Relaxed structures: MnRu3Al2

In MnRu3Al2, every Ru atom was replaced by Cu, Rh or Ir. Each began in the structure of MnRu3Al2, and the atoms and the lattice relaxed within its symmetry.

MnRu3Al2 (P4/mmm), spin-polarized, not the ground state, relaxed in r2SCAN (VASP):
{"group": "P4/mmm", "cell": {"a": 2.977, "c": 8.989}, "sites": [["Al", "2g", 0, 0, 0.3371], ["Mn", "1a", 0, 0, 0], ["Ru", "1d", 0.5, 0.5, 0.5], ["Ru", "2h", 0.5, 0.5, 0.1646]]}

MnIr3Al2 (P4/mmm), spin-polarized, not the ground state, relaxed in r2SCAN (VASP):
{"group": "P4/mmm", "cell": {"a": 3.007, "c": 9.075}, "sites": [["Al", "2g", 0, 0, 0.3325], ["Ir", "1d", 0.5, 0.5, 0.5], ["Ir", "2h", 0.5, 0.5, 0.1748], ["Mn", "1a", 0, 0, 0]]}

MnCu3Al2 (P4/mmm), held on the lattice of MnRu3Al2, spin-polarized, relaxed in PBEsol (VASP) (doubtful):
{"group": "P4/mmm", "cell": {"a": 2.951, "c": 8.945}, "sites": [["Al", "2g", 0, 0, 0.3287], ["Cu", "1d", 0.5, 0.5, 0.5], ["Cu", "2h", 0.5, 0.5, 0.1684], ["Mn", "1a", 0, 0, 0]]}
